Relaxed structures: BaNiCu2

Biaxial strain was applied to BaNiCu2 in the (0001) plane. Positive strain is tensile. The atoms and the rest of the lattice relaxed, so that the only stress is the imposed one.

BaNiCu2 (R3m), -2% biaxial strain in the (0001) plane, relaxed in r2SCAN (VASP):
{"group": "R3m", "cell": {"a": 4.117, "c": 16.277}, "sites": [["Ba", "3a", 0, 0, 0.0002], ["Cu", "3a", 0, 0, 0.1851], ["Cu", "3a", 0, 0, 0.4966], ["Ni", "3a", 0, 0, 0.8155]]}

BaNiCu2 (R3m), -2% biaxial strain in the (0001) plane, relaxed in PBEsol (VASP):
{"group": "R3m", "cell": {"a": 4.088, "c": 15.992}, "sites": [["Ba", "3a", 0, 0, 0.0001], ["Cu", "3a", 0, 0, 0.1863], ["Cu", "3a", 0, 0, 0.4967], ["Ni", "3a", 0, 0, 0.8143]]}

BaNiCu2 (R3m), -1% biaxial strain in the (0001) plane, relaxed in r2SCAN (VASP):
{"group": "R3m", "cell": {"a": 4.159, "c": 16.193}, "sites": [["Ba", "3a", 0, 0, 0.0003], ["Cu", "3a", 0, 0, 0.503], ["Cu", "3a", 0, 0, 0.8159], ["Ni", "3a", 0, 0, 0.1834]]}

BaNiCu2 (R3m), -1% biaxial strain in the (0001) plane, relaxed in PBEsol (VASP):
{"group": "R3m", "cell": {"a": 4.13, "c": 15.917}, "sites": [["Ba", "3a", 0, 0, 0.0004], ["Cu", "3a", 0, 0, 0.5031], ["Cu", "3a", 0, 0, 0.8147], ["Ni", "3a", 0, 0, 0.1845]]}

BaNiCu2 (R3m), +1% biaxial strain in the (0001) plane, relaxed in r2SCAN (VASP):
{"group": "R3m", "cell": {"a": 4.243, "c": 16.051}, "sites": [["Ba", "3a", 0, 0, 0.0011], ["Cu", "3a", 0, 0, 0.5026], ["Cu", "3a", 0, 0, 0.8172], ["Ni", "3a", 0, 0, 0.1817]]}

BaNiCu2 (R3m), +1% biaxial strain in the (0001) plane, relaxed in PBEsol (VASP):
{"group": "R3m", "cell": {"a": 4.213, "c": 15.782}, "sites": [["Ba", "3a", 0, 0, 0.9989], ["Cu", "3a", 0, 0, 0.1837], ["Cu", "3a", 0, 0, 0.4974], ["Ni", "3a", 0, 0, 0.8173]]}

BaNiCu2 (R3m), +2% biaxial strain in the (0001) plane, relaxed in r2SCAN (VASP):
{"group": "R3m", "cell": {"a": 4.285, "c": 15.992}, "sites": [["Ba", "3a", 0, 0, 0.0014], ["Cu", "3a", 0, 0, 0.5025], ["Cu", "3a", 0, 0, 0.8176], ["Ni", "3a", 0, 0, 0.1811]]}

BaNiCu2 (R3m), +2% biaxial strain in the (0001) plane, relaxed in PBEsol (VASP):
{"group": "R3m", "cell": {"a": 4.255, "c": 15.723}, "sites": [["Ba", "3a", 0, 0, 0.9986], ["Cu", "3a", 0, 0, 0.1832], ["Cu", "3a", 0, 0, 0.4976], ["Ni", "3a", 0, 0, 0.818]]}

BaNiCu2 (R3m), +2% biaxial strain in the (0001) plane, other dimensions held, relaxed in r2SCAN (VASP):
{"group": "R3m", "cell": {"a": 4.285, "c": 16.12}, "sites": [["Ba", "3a", 0, 0, 0.0014], ["Cu", "3a", 0, 0, 0.5024], ["Cu", "3a", 0, 0, 0.8178], ["Ni", "3a", 0, 0, 0.181]]}

BaNiCu2 (R3m), +2% biaxial strain in the (0001) plane, other dimensions held, relaxed in PBEsol (VASP):
{"group": "R3m", "cell": {"a": 4.255, "c": 15.847}, "sites": [["Ba", "3a", 0, 0, 0.9986], ["Cu", "3a", 0, 0, 0.1828], ["Cu", "3a", 0, 0, 0.4977], ["Ni", "3a", 0, 0, 0.8183]]}
